Relaxed structures: Nd2Zn3Tl3

Biaxial strain was applied to Nd2Zn3Tl3 in the (010) plane. Positive strain is tensile. The atoms and the rest of the lattice relaxed, so that the only stress is the imposed one.

Nd2Zn3Tl3 (Pmmm), -1.6% biaxial strain in the (010) plane, spin-polarized, relaxed in PBE (VASP):
{"group": "Pmmm", "cell": {"a": 4.445, "b": 4.789, "c": 9.239}, "sites": [["Nd", "2q", 0, 0, 0.242], ["Tl", "1d", 0.5, 0, 0.5], ["Tl", "1e", 0, 0.5, 0], ["Tl", "1g", 0, 0.5, 0.5], ["Zn", "1b", 0.5, 0, 0], ["Zn", "2t", 0.5, 0.5, 0.243]]}

Nd2Zn3Tl3 (Pmmm), -0.8% biaxial strain in the (010) plane, spin-polarized, relaxed in PBE (VASP):
{"group": "Pmmm", "cell": {"a": 4.481, "b": 4.754, "c": 9.314}, "sites": [["Nd", "2q", 0, 0, 0.2425], ["Tl", "1d", 0.5, 0, 0.5], ["Tl", "1e", 0, 0.5, 0], ["Tl", "1g", 0, 0.5, 0.5], ["Zn", "1b", 0.5, 0, 0], ["Zn", "2t", 0.5, 0.5, 0.2418]]}

Nd2Zn3Tl3 (Pmmm), +0.8% biaxial strain in the (010) plane, spin-polarized, relaxed in PBE (VASP):
{"group": "Pmmm", "cell": {"a": 4.554, "b": 4.673, "c": 9.464}, "sites": [["Nd", "2q", 0, 0, 0.2433], ["Tl", "1d", 0.5, 0, 0.5], ["Tl", "1e", 0, 0.5, 0], ["Tl", "1g", 0, 0.5, 0.5], ["Zn", "1b", 0.5, 0, 0], ["Zn", "2t", 0.5, 0.5, 0.2362]]}

Nd2Zn3Tl3 (Pmmm), +1.6% biaxial strain in the (010) plane, spin-polarized, relaxed in PBE (VASP):
{"group": "Pmmm", "cell": {"a": 4.59, "b": 4.616, "c": 9.539}, "sites": [["Nd", "2q", 0, 0, 0.2437], ["Tl", "1d", 0.5, 0, 0.5], ["Tl", "1e", 0, 0.5, 0], ["Tl", "1g", 0, 0.5, 0.5], ["Zn", "1b", 0.5, 0, 0], ["Zn", "2t", 0.5, 0.5, 0.2298]]}

Nd2Zn3Tl3 (Pmmm), +1.6% biaxial strain in the (010) plane, other dimensions held, spin-polarized, relaxed in PBE (VASP):
{"group": "Pmmm", "cell": {"a": 4.59, "b": 4.716, "c": 9.539}, "sites": [["Nd", "2q", 0, 0, 0.2433], ["Tl", "1d", 0.5, 0, 0.5], ["Tl", "1e", 0, 0.5, 0], ["Tl", "1g", 0, 0.5, 0.5], ["Zn", "1b", 0.5, 0, 0], ["Zn", "2t", 0.5, 0.5, 0.2366]]}
